Relaxed structures: SmScIr4

The amount of Fe in SmScIr4 was varied, by putting it in place of one Ir atom in cells of 24 and 6 atoms. In each cell the atoms and the lattice relaxed.

Fe substituting for Ir in SmScIr4 (F-43m), 25% Fe, spin-polarized, relaxed in PBEsol (VASP):
6
Lattice="0.2238 3.5617 3.5617 3.7854 0 3.7854 3.7854 3.7854 0" pbc="T T T"
Ir 2.913 2.761 2.761
Ir 4.81 4.658 2.761
Sc 0.244 3.541 3.541
Fe 3.025 4.546 4.546
Ir 4.81 2.761 4.658
Sm 5.856 5.5 5.5
